Relaxed structures: Bi2InSb3Te9

In Bi2InSb3Te9, one Bi atom in 6 (site 1 of 2) was replaced by Ge, Zr or Sn. All runs used one cell of 45 atoms, in which the atoms and the lattice relaxed.

Ge substituting for Bi (site 1 of 2) in Bi2InSb3Te9 (P3m1), 1 in 6, relaxed in r2SCAN+D3(BJ):
{"group": "P31m", "cell": {"a": 7.436, "c": 30.825}, "sites": [["Bi", "2b", "1/3", "2/3", 0.3969], ["Bi", "3c", 0, 0.6666, 0.7322], ["Ge", "1a", 0, 0, 0.4024], ["In", "3c", 0, 0.3335, 0.0656], ["Sb", "1a", 0, 0, 0.6001], ["Sb", "2b", "1/3", "2/3", 0.6006], ["Sb", "3c", 0, 0.3363, 0.2678], ["Sb", "3c", 0, 0.6666, 0.9387], ["Te", "1a", 0, 0, 0.0029], ["Te", "1a", 0, 0, 0.2129], ["Te", "1a", 0, 0, 0.7898], ["Te", "2b", "1/3", "2/3", 0.0028], ["Te", "2b", "1/3", "2/3", 0.2128], ["Te", "2b", "1/3", "2/3", 0.7898], ["Te", "3c", 0, 0.3174, 0.4523], ["Te", "3c", 0, 0.3327, 0.6651], ["Te", "3c", 0, 0.3334, 0.8842], ["Te", "3c", 0, 0.6649, 0.5461], ["Te", "3c", 0, 0.6667, 0.1134], ["Te", "3c", 0, 0.6687, 0.33]]}

Ge substituting for Bi (site 1 of 2) in Bi2InSb3Te9 (P3m1), 1 in 6, relaxed in rVV10:
{"group": "P31m", "cell": {"a": 7.623, "c": 30.534}, "sites": [["Bi", "2b", "1/3", "2/3", 0.3983], ["Bi", "3c", 0, 0.6665, 0.7337], ["Ge", "1a", 0, 0, 0.4006], ["In", "3c", 0, 0.3336, 0.0683], ["Sb", "1a", 0, 0, 0.5981], ["Sb", "2b", "1/3", "2/3", 0.5988], ["Sb", "3c", 0, 0.3369, 0.2655], ["Sb", "3c", 0, 0.6666, 0.9376], ["Te", "1a", 0, 0, 0.0037], ["Te", "1a", 0, 0, 0.2095], ["Te", "1a", 0, 0, 0.7926], ["Te", "2b", "1/3", "2/3", 0.0035], ["Te", "2b", "1/3", "2/3", 0.209], ["Te", "2b", "1/3", "2/3", 0.7927], ["Te", "3c", 0, 0.3169, 0.454], ["Te", "3c", 0, 0.3326, 0.6652], ["Te", "3c", 0, 0.3334, 0.8819], ["Te", "3c", 0, 0.6644, 0.543], ["Te", "3c", 0, 0.6668, 0.118], ["Te", "3c", 0, 0.671, 0.33]]}

Ge substituting for Bi (site 1 of 2) in Bi2InSb3Te9 (P3m1), 1 in 6, relaxed in r2SCAN+rVV10:
{"group": "P31m", "cell": {"a": 7.438, "c": 30.811}, "sites": [["Bi", "2b", "1/3", "2/3", 0.3971], ["Bi", "3c", 0, 0.6666, 0.7321], ["Ge", "1a", 0, 0, 0.4004], ["In", "3c", 0, 0.3335, 0.0659], ["Sb", "1a", 0, 0, 0.5997], ["Sb", "2b", "1/3", "2/3", 0.6003], ["Sb", "3c", 0, 0.3365, 0.2681], ["Sb", "3c", 0, 0.6667, 0.9388], ["Te", "1a", 0, 0, 0.0031], ["Te", "1a", 0, 0, 0.2133], ["Te", "1a", 0, 0, 0.7898], ["Te", "2b", "1/3", "2/3", 0.003], ["Te", "2b", "1/3", "2/3", 0.2129], ["Te", "2b", "1/3", "2/3", 0.7898], ["Te", "3c", 0, 0.3143, 0.4518], ["Te", "3c", 0, 0.3326, 0.6649], ["Te", "3c", 0, 0.3333, 0.8841], ["Te", "3c", 0, 0.6644, 0.5456], ["Te", "3c", 0, 0.6668, 0.1137], ["Te", "3c", 0, 0.6712, 0.3307]]}

Zr substituting for Bi (site 1 of 2) in Bi2InSb3Te9 (P3m1), 1 in 6, relaxed in r2SCAN+D3(BJ):
{"group": "P31m", "cell": {"a": 7.481, "c": 30.643}, "sites": [["Bi", "2b", "1/3", "2/3", 0.3962], ["Bi", "3c", 0, 0.6667, 0.7336], ["In", "3c", 0, 0.3321, 0.0669], ["Sb", "1a", 0, 0, 0.602], ["Sb", "2b", "1/3", "2/3", 0.6022], ["Sb", "3c", 0, 0.3292, 0.2624], ["Sb", "3c", 0, 0.6671, 0.9406], ["Te", "1a", 0, 0, 0.0049], ["Te", "1a", 0, 0, 0.2086], ["Te", "1a", 0, 0, 0.791], ["Te", "2b", "1/3", "2/3", 0.0052], ["Te", "2b", "1/3", "2/3", 0.2098], ["Te", "2b", "1/3", "2/3", 0.791], ["Te", "3c", 0, 0.3097, 0.4476], ["Te", "3c", 0, 0.3336, 0.6661], ["Te", "3c", 0, 0.3342, 0.8867], ["Te", "3c", 0, 0.6651, 0.1156], ["Te", "3c", 0, 0.6664, 0.5479], ["Te", "3c", 0, 0.6841, 0.3311], ["Zr", "1a", 0, 0, 0.3894]]}

Zr substituting for Bi (site 1 of 2) in Bi2InSb3Te9 (P3m1), 1 in 6, relaxed in rVV10:
{"group": "P31m", "cell": {"a": 7.661, "c": 30.407}, "sites": [["Bi", "2b", "1/3", "2/3", 0.3976], ["Bi", "3c", 0, 0.6668, 0.7352], ["In", "3c", 0, 0.3319, 0.0682], ["Sb", "1a", 0, 0, 0.6003], ["Sb", "2b", "1/3", "2/3", 0.6006], ["Sb", "3c", 0, 0.3303, 0.2609], ["Sb", "3c", 0, 0.6669, 0.9384], ["Te", "1a", 0, 0, 0.0043], ["Te", "1a", 0, 0, 0.2057], ["Te", "1a", 0, 0, 0.7939], ["Te", "2b", "1/3", "2/3", 0.005], ["Te", "2b", "1/3", "2/3", 0.2067], ["Te", "2b", "1/3", "2/3", 0.7939], ["Te", "3c", 0, 0.3077, 0.4502], ["Te", "3c", 0, 0.3336, 0.6665], ["Te", "3c", 0, 0.3337, 0.8832], ["Te", "3c", 0, 0.665, 0.1189], ["Te", "3c", 0, 0.666, 0.5452], ["Te", "3c", 0, 0.6853, 0.3322], ["Zr", "1a", 0, 0, 0.3911]]}

Zr substituting for Bi (site 1 of 2) in Bi2InSb3Te9 (P3m1), 1 in 6, relaxed in r2SCAN+rVV10:
{"group": "P31m", "cell": {"a": 7.486, "c": 30.654}, "sites": [["Bi", "2b", "1/3", "2/3", 0.3962], ["Bi", "3c", 0, 0.6667, 0.7337], ["In", "3c", 0, 0.3321, 0.0669], ["Sb", "1a", 0, 0, 0.602], ["Sb", "2b", "1/3", "2/3", 0.6022], ["Sb", "3c", 0, 0.3292, 0.2623], ["Sb", "3c", 0, 0.667, 0.9406], ["Te", "1a", 0, 0, 0.005], ["Te", "1a", 0, 0, 0.2084], ["Te", "1a", 0, 0, 0.7911], ["Te", "2b", "1/3", "2/3", 0.0053], ["Te", "2b", "1/3", "2/3", 0.2096], ["Te", "2b", "1/3", "2/3", 0.7911], ["Te", "3c", 0, 0.3098, 0.4476], ["Te", "3c", 0, 0.3335, 0.6662], ["Te", "3c", 0, 0.3342, 0.8866], ["Te", "3c", 0, 0.6651, 0.1156], ["Te", "3c", 0, 0.6664, 0.5479], ["Te", "3c", 0, 0.684, 0.3311], ["Zr", "1a", 0, 0, 0.3894]]}

Sn substituting for Bi (site 1 of 2) in Bi2InSb3Te9 (P3m1), 1 in 6, relaxed in r2SCAN+D3(BJ):
{"group": "P31m", "cell": {"a": 7.465, "c": 30.827}, "sites": [["Bi", "2b", "1/3", "2/3", 0.3968], ["Bi", "3c", 0, 0.6666, 0.7327], ["In", "3c", 0, 0.3339, 0.0655], ["Sb", "1a", 0, 0, 0.6015], ["Sb", "2b", "1/3", "2/3", 0.6016], ["Sb", "3c", 0, 0.333, 0.2662], ["Sb", "3c", 0, 0.667, 0.9393], ["Sn", "1a", 0, 0, 0.3947], ["Te", "1a", 0, 0, 0.0031], ["Te", "1a", 0, 0, 0.2118], ["Te", "1a", 0, 0, 0.7899], ["Te", "2b", "1/3", "2/3", 0.0032], ["Te", "2b", "1/3", "2/3", 0.2122], ["Te", "2b", "1/3", "2/3", 0.79], ["Te", "3c", 0, 0.3238, 0.4518], ["Te", "3c", 0, 0.3325, 0.6657], ["Te", "3c", 0, 0.3332, 0.8853], ["Te", "3c", 0, 0.665, 0.5474], ["Te", "3c", 0, 0.667, 0.1131], ["Te", "3c", 0, 0.6692, 0.3301]]}

Sn substituting for Bi (site 1 of 2) in Bi2InSb3Te9 (P3m1), 1 in 6, relaxed in rVV10:
{"group": "P31m", "cell": {"a": 7.661, "c": 30.454}, "sites": [["Bi", "2b", "1/3", "2/3", 0.3981], ["Bi", "3c", 0, 0.6665, 0.7346], ["In", "3c", 0, 0.3344, 0.0679], ["Sb", "1a", 0, 0, 0.6001], ["Sb", "2b", "1/3", "2/3", 0.5998], ["Sb", "3c", 0, 0.3326, 0.2636], ["Sb", "3c", 0, 0.6672, 0.9376], ["Sn", "1a", 0, 0, 0.3965], ["Te", "1a", 0, 0, 0.0033], ["Te", "1a", 0, 0, 0.2076], ["Te", "1a", 0, 0, 0.7932], ["Te", "2b", "1/3", "2/3", 0.0034], ["Te", "2b", "1/3", "2/3", 0.2082], ["Te", "2b", "1/3", "2/3", 0.7934], ["Te", "3c", 0, 0.328, 0.4549], ["Te", "3c", 0, 0.3326, 0.6662], ["Te", "3c", 0, 0.333, 0.8822], ["Te", "3c", 0, 0.6654, 0.5444], ["Te", "3c", 0, 0.6671, 0.1172], ["Te", "3c", 0, 0.6676, 0.3294]]}

Sn substituting for Bi (site 1 of 2) in Bi2InSb3Te9 (P3m1), 1 in 6, relaxed in r2SCAN+rVV10:
{"group": "P31m", "cell": {"a": 7.469, "c": 30.84}, "sites": [["Bi", "2b", "1/3", "2/3", 0.3968], ["Bi", "3c", 0, 0.6666, 0.7327], ["In", "3c", 0, 0.3338, 0.0656], ["Sb", "1a", 0, 0, 0.6015], ["Sb", "2b", "1/3", "2/3", 0.6015], ["Sb", "3c", 0, 0.333, 0.2661], ["Sb", "3c", 0, 0.6669, 0.9393], ["Sn", "1a", 0, 0, 0.3947], ["Te", "1a", 0, 0, 0.0032], ["Te", "1a", 0, 0, 0.2116], ["Te", "1a", 0, 0, 0.79], ["Te", "2b", "1/3", "2/3", 0.0033], ["Te", "2b", "1/3", "2/3", 0.212], ["Te", "2b", "1/3", "2/3", 0.7901], ["Te", "3c", 0, 0.3239, 0.4519], ["Te", "3c", 0, 0.3325, 0.6657], ["Te", "3c", 0, 0.3332, 0.8853], ["Te", "3c", 0, 0.665, 0.5473], ["Te", "3c", 0, 0.667, 0.1133], ["Te", "3c", 0, 0.6691, 0.3301]]}
